Relaxed structures: Sn2S3Se

In Sn2S3Se, every Sn atom was replaced by Ge, Zr or Hf. Each began in the structure of Sn2S3Se, and the atoms and the lattice relaxed within its symmetry.

Ge2S3Se (Imm2), held on the lattice of Sn2S3Se, relaxed in PBEsol (GPAW):
{"group": "Imm2", "cell": {"a": 7.353, "b": 7.457, "c": 10.447}, "sites": [["Ge", "4c", 0.2495, 0, 0.6227], ["Ge", "4d", 0, 0.2434, 0.3771], ["S", "4c", 0.2296, 0, 0.3831], ["S", "4d", 0, 0.2268, 0.6122], ["S", "4d", 0, 0.2739, 0.1336], ["Se", "4c", 0.2463, 0.5, 0.3713]]}
